Computed properties of MgInBr2Cl (P4/mmm)

MgInBr2Cl was modelled from MgInCl3 (Pm-3m) by replacing 66.7% of the Cl by Br in an ordered pattern.

Method
Structure relaxed by HSE06 in our DFT code. Relaxed separately: r2SCAN (our DFT code), the machine-learned potential SevenNet-0 and LAK (VASP).

Computing times, on virtual CPUs of a shared AMD EPYC server
Method | k-points | One run
HSE06 (our DFT code) | 5×5×5 | 24 s on 2 CPUs
HSE06 (VASP) | 3×3×3 | not given
r2SCAN (our DFT code) | 5×5×5 | 17 s on 1 CPU
LAK (VASP) | 5×5×5 | not given
HSE06+BSE (VASP) | 6×6×7 | not given
SevenNet-0 | n/a | under 1 s on 1 CPU
One run is the wall time to compute the 5-atom cell from scratch, at fixed geometry with those k-points, plus any analysis of its bands, orbitals and charges, which differs between methods. Semilocal runs correct the energies, forces and stresses of HSE06 (VASP) for a coarse k-mesh, and a single run's time leaves them out. The time of a method with +BSE in its name includes its semilocal bands and screening, but not the run whose gap it borrows.

The formation energy's elemental references include the Br2 molecule.

Structure
Tetragonal, P4/mmm (No. 123), with a = 5.367 Å, c = 4.888 Å
Mg 1a (0, 0, 0)
Br 2f (0, 1/2, 0)
Cl 1b (0, 0, 1/2)
In 1d (1/2, 1/2, 1/2)

Mg has 4 Br at 2.68 and 2 Cl at 2.44 Å.

Properties
Band gap (eV): HSE06 gives 3.56, r2SCAN gives 3.12, LAK gives 3.29
Formation energy (eV/atom): HSE06 gives −1.350, r2SCAN gives −1.475, SevenNet-0 gives −1.308, LAK gives −1.589
Volume per atom (Å³): HSE06 gives 28.16, r2SCAN gives 27.84, SevenNet-0 gives 28.62, LAK gives 28.52
Bulk modulus (GPa): SevenNet-0 gives 29
Harmonic-mean electron mass (m_e): r2SCAN gives 0.332, LAK gives 0.353
Harmonic-mean hole mass (m_e): r2SCAN gives 0.57, LAK gives 0.61
Shear modulus (GPa): SevenNet-0 gives 11
Debye temperature from elasticity (K): SevenNet-0 gives 186
Highest TO phonon at Γ (cm⁻¹): HSE06 gives 304, r2SCAN gives 320, SevenNet-0 gives 272

In HSE06 the gap is direct. LDA in the program GPAW disagrees on the Debye temperature from elasticity, giving 240 K. Excitons were added by the Bethe-Salpeter equation (HSE06+BSE, in VASP), on PBEsol bands moved rigidly to the gap of HSE06. The equation's k-mesh and limited bands can put its refractive index 5% off, or 10% near the absorption edge. HSE06's gap is often 1 to 3 eV too narrow in a wide-gap crystal, and about 1 eV in a thin film, which puts the excitons too low by as much, and an index up to 15% too high. In HSE06+BSE, the mean refractive index at 589 nm is 2.43.

Stability
At 0 K, HSE06 finds it unstable, with imaginary vibration at the zone centre (down to 29i cm⁻¹).